Relaxed structures: MnNiP2S6

A uniaxial stress strained a sheet of MnNiP2S6 along a shortest lattice vector. Positive strain is tensile. The atoms and the rest of the lattice relaxed, so that the only stress is the imposed one.

A sheet of MnNiP2S6, spin-polarized, relaxed in PBE (VASP):
10
Lattice="-2.9688 5.1421 0 -2.9688 -5.1421 0 0 0 16.1791" pbc="T T F"
S -2.052 -3.378 6.503
S -4.868 -1.676 6.503
S -1.986 -0.088 6.503
P 0 0 6.994
Ni -2.969 -1.714 8.09
Mn -2.969 1.714 8.09
P 0 0 9.185
S -3.886 -3.378 9.676
S -1.07 -1.676 9.676
S -3.951 -0.088 9.676

A sheet of MnNiP2S6, -2% uniaxial strain along a shortest lattice vector, spin-polarized, relaxed in PBE (VASP):
10
Lattice="-2.9098 5.173 0 -2.9098 -5.173 0 0 0 16.1791" pbc="T T F"
S -2.009 -3.405 6.492
S -4.773 -1.684 6.494
S -1.981 -0.091 6.5
P -0.004 0.001 6.992
Ni -2.91 -1.731 8.09
Mn -2.91 1.741 8.09
P -5.815 0.001 9.187
S -3.81 -3.405 9.687
S -1.046 -1.684 9.685
S -3.838 -0.091 9.679

A sheet of MnNiP2S6, -1% uniaxial strain along a shortest lattice vector, spin-polarized, relaxed in PBE (VASP):
10
Lattice="-2.9394 5.1571 0 -2.9394 -5.1571 0 0 0 16.1791" pbc="T T F"
S -2.03 -3.391 6.498
S -4.82 -1.679 6.499
S -1.983 -0.09 6.501
P -0.001 0 6.993
Ni -2.939 -1.721 8.09
Mn -2.939 1.726 8.09
P -5.877 0 9.186
S -3.849 -3.391 9.681
S -1.059 -1.679 9.68
S -3.896 -0.09 9.678

A sheet of MnNiP2S6, +1% uniaxial strain along a shortest lattice vector, spin-polarized, relaxed in PBE (VASP):
10
Lattice="-2.9988 5.1276 0 -2.9988 -5.1276 0 0 0 16.1791" pbc="T T F"
S -2.074 -3.365 6.508
S -4.918 -1.673 6.507
S -1.989 -0.087 6.504
P -5.996 0 6.994
Ni -2.999 -1.706 8.09
Mn -2.999 1.701 8.09
P -0.002 0 9.185
S -3.923 -3.365 9.671
S -1.08 -1.673 9.672
S -4.009 -0.087 9.675

A sheet of MnNiP2S6, +2% uniaxial strain along a shortest lattice vector, spin-polarized, relaxed in PBE (VASP):
10
Lattice="-3.0285 5.1134 0 -3.0285 -5.1134 0 0 0 16.1791" pbc="T T F"
S -2.099 -3.352 6.512
S -4.969 -1.67 6.51
S -1.993 -0.085 6.507
P -6.055 -0.001 6.995
Ni -3.029 -1.702 8.09
Mn -3.029 1.691 8.09
P -0.002 -0.001 9.184
S -3.958 -3.352 9.667
S -1.088 -1.67 9.669
S -4.064 -0.085 9.672

A sheet of MnNiP2S6, +2% uniaxial strain along a shortest lattice vector, other dimensions held, spin-polarized, relaxed in PBE (VASP):
10
Lattice="-3.0285 5.1427 0 -3.0285 -5.1427 0 0 0 16.1791" pbc="T T F"
S -2.102 -3.378 6.514
S -4.972 -1.674 6.512
S -1.996 -0.087 6.512
P -6.056 -0.001 6.996
Ni -3.029 -1.714 8.09
Mn -3.029 1.705 8.09
P -0.001 -0.001 9.183
S -3.955 -3.378 9.665
S -1.085 -1.674 9.667
S -4.061 -0.087 9.667
